MnIr2Ni6 (P-1)

The starting structure is a calculated one from the Alexandria database (agm005674566).

The geometry is from r2SCAN (our DFT code, 500 eV cutoff) under symmetry constraints. Single-point runs followed with the hybrid HSE06 (our DFT code). Values from PBEsol (our DFT code) follow a separate relaxation.

Computing times, on virtual CPUs of a shared AMD EPYC server
Method | k-points | One run
r2SCAN (our DFT code) | 7×7×6 | 75 s on 4 CPUs
r2SCAN (VASP) | 7×7×6 | not given
PBEsol (our DFT code) | 7×7×6 | 92 s on 2 CPUs
TASK (VASP) | 7×7×6 | not given
r2SCAN (our DFT code, second run) | 7×7×6 | 84 s on 2 CPUs
HSE06 (our DFT code) | 7×7×6 | 2.2 min on 12 CPUs
PBEsol+DMFT (w2dynamics) | 8×8×6 | not given
One run is the wall time to compute the 9-atom cell from scratch, at fixed geometry with those k-points, plus any analysis of its bands, orbitals and charges, which differs between methods. DMFT's k-points and times are for primitive cells, which can have fewer atoms, and one run covers its bands and all the iterations of its loop.

r2SCAN tends to overstate a metal's moments. The formation energy's elemental references include antiferromagnetic fcc Mn. HSE06 tends to make a metal's bands too wide and its moments too large, so a GGA is often nearer to measurement. Bulk MnIr2Ni6 was computed with parallel spins. At its relaxed geometry under PBEsol, the lower of two antiparallel starts ends about 45 meV per magnetic atom lower, so the moment, gap and stability given are not the ground state's. That test may not hold for r2SCAN, which finds much larger moments.

Property | Method and value
Formation energy (eV/atom) | r2SCAN gives −0.060, PBEsol gives −0.024
Spin moment per atom (μB) | r2SCAN gives 0.95, HSE06 gives 1.08, PBEsol gives 0.35
Volume per atom (Å³) | r2SCAN gives 11.82, PBEsol gives 11.41
Bulk modulus (GPa) | PBEsol gives 247

It has no band gap in r2SCAN, and the states at the Fermi level are mainly Ni d and Ir d. It has none in HSE06 either. The machine-learned potential PET-OMat-S disagrees on the bulk modulus, giving 144 GPa. Dynamical mean-field theory (PBEsol+DMFT in w2dynamics; U = 6 eV and J = 0.76 eV on Mn d; U = 8.5 eV and J = 0.93 eV on Ni d) describes the paramagnet at 600 K. Such results depend on U and J. The paramagnet is a metal whose carriers scatter off the localised d electrons of Mn, so no mass enhancement is given. It has unscreened d moments of up to 3.3 μB.

At 0 K, PBEsol finds no imaginary vibration at the zone centre.

data_MnIr2Ni6
_symmetry_space_group_name_H-M 'P-1'
_symmetry_Int_Tables_number 2
_cell_length_a 4.408
_cell_length_b 4.47
_cell_length_c 5.689
_cell_angle_alpha 75.02
_cell_angle_beta 82.89
_cell_angle_gamma 80.45
loop_
_atom_site_label
_atom_site_fract_x
_atom_site_fract_y
_atom_site_fract_z
Mn1 0 0 0
Ni1 0.1121 0.5546 0.7641
Ni2 0.2225 0.1131 0.5507
Ni3 0.3287 0.6649 0.3411
Ir1 0.4436 0.2278 0.1136